Relaxed structures: Cu2In2S3Te

Shear strain was applied to Cu2In2S3Te between [100] and [010]. The strain is the decrease of the right angle between them, in hundredths of a radian. Indices refer to the conventional cell of the ordered crystal (C2). Only the atoms relaxed in the strained cells.

Cu2In2S3Te (C2), +1.2% shear strain between [100] and [010], relaxed in r2SCAN:
8
Lattice="6.3725 -2.8185 -0.0038 6.4068 2.8952 -0.0038 -2.5065 -0.015 5.0958" pbc="T T T"
Te 6.39 1.578 0.003
In 4.398 -0.208 0.682
S 2.513 1.318 1.398
Cu 0.731 0.008 2.11
S 5.12 -1.699 2.551
Cu 9.553 0.052 2.969
S 7.767 1.349 3.693
In 5.884 -0.193 4.399

Cu2In2S3Te (C2), +1.2% shear strain between [100] and [010], relaxed in PBEsol:
8
Lattice="6.3207 -2.795 0 6.3547 2.871 0 -2.4831 -0.0149 5.0572" pbc="T T T"
Te 6.338 1.589 0.006
In 4.362 -0.209 0.679
S 2.483 1.308 1.415
Cu 0.726 0.012 2.098
S 5.079 -1.712 2.536
Cu 9.477 0.055 2.95
S 7.717 1.339 3.646
In 5.84 -0.195 4.371

Cu2In2S3Te (C2), +1.2% shear strain between [100] and [010], relaxed in HSE06:
8
Lattice="6.4106 -2.8286 -0.0238 6.4451 2.9055 -0.0239 -2.5374 -0.0151 5.1251" pbc="T T T"
Te 6.426 1.557 -0.017
In 4.427 -0.201 0.67
S 2.542 1.316 1.351
Cu 0.728 -0.001 2.11
S 5.145 -1.666 2.546
Cu 9.603 0.046 2.957
S 7.784 1.346 3.73
In 5.898 -0.183 4.4

Cu2In2S3Te (C2), +2.4% shear strain between [100] and [010], relaxed in r2SCAN:
8
Lattice="6.3554 -2.7802 -0.0038 6.4239 2.9336 -0.0038 -2.5065 -0.03 5.0958" pbc="T T T"
Te 6.39 1.616 0.009
In 4.403 -0.185 0.678
S 2.517 1.333 1.4
Cu 0.737 0.018 2.105
S 5.103 -1.668 2.558
Cu 9.558 0.105 2.965
S 7.771 1.396 3.695
In 5.889 -0.155 4.394

Cu2In2S3Te (C2), +2.4% shear strain between [100] and [010], relaxed in PBEsol:
8
Lattice="6.3037 -2.7569 0 6.3717 2.909 0 -2.4831 -0.0298 5.0572" pbc="T T T"
Te 6.338 1.627 0.013
In 4.367 -0.185 0.675
S 2.487 1.323 1.417
Cu 0.732 0.02 2.093
S 5.062 -1.682 2.543
Cu 9.483 0.108 2.945
S 7.721 1.385 3.647
In 5.844 -0.158 4.367

Cu2In2S3Te (C2), +2.4% shear strain between [100] and [010], relaxed in HSE06:
8
Lattice="6.3934 -2.7901 -0.0237 6.4623 2.944 -0.024 -2.5374 -0.0302 5.1251" pbc="T T T"
Te 6.423 1.595 -0.01
In 4.431 -0.179 0.667
S 2.547 1.332 1.352
Cu 0.735 0.007 2.105
S 5.131 -1.636 2.554
Cu 9.609 0.1 2.952
S 7.787 1.392 3.731
In 5.902 -0.144 4.397

Cu2In2S3Te (C2), +3.6% shear strain between [100] and [010], relaxed in r2SCAN:
8
Lattice="6.3382 -2.7418 -0.0038 6.441 2.9719 -0.0038 -2.5065 -0.0451 5.0958" pbc="T T T"
Te 6.389 1.653 0.017
In 4.407 -0.162 0.675
S 2.521 1.349 1.401
Cu 0.744 0.028 2.099
S 5.086 -1.638 2.566
Cu 9.564 0.158 2.961
S 7.774 1.443 3.696
In 5.894 -0.117 4.39

Cu2In2S3Te (C2), +3.6% shear strain between [100] and [010], relaxed in PBEsol:
8
Lattice="6.2867 -2.7189 0 6.3887 2.9471 0 -2.4831 -0.0447 5.0572" pbc="T T T"
Te 6.338 1.664 0.021
In 4.371 -0.163 0.671
S 2.491 1.339 1.418
Cu 0.739 0.032 2.089
S 5.044 -1.652 2.55
Cu 9.488 0.158 2.942
S 7.725 1.432 3.648
In 5.849 -0.12 4.362

Cu2In2S3Te (C2), +3.6% shear strain between [100] and [010], relaxed in HSE06:
8
Lattice="6.3761 -2.7516 -0.0237 6.4796 2.9825 -0.024 -2.5374 -0.0452 5.1251" pbc="T T T"
Te 6.423 1.633 -0.004
In 4.435 -0.156 0.664
S 2.551 1.348 1.354
Cu 0.742 0.016 2.099
S 5.116 -1.605 2.561
Cu 9.616 0.155 2.947
S 7.789 1.438 3.733
In 5.905 -0.106 4.394
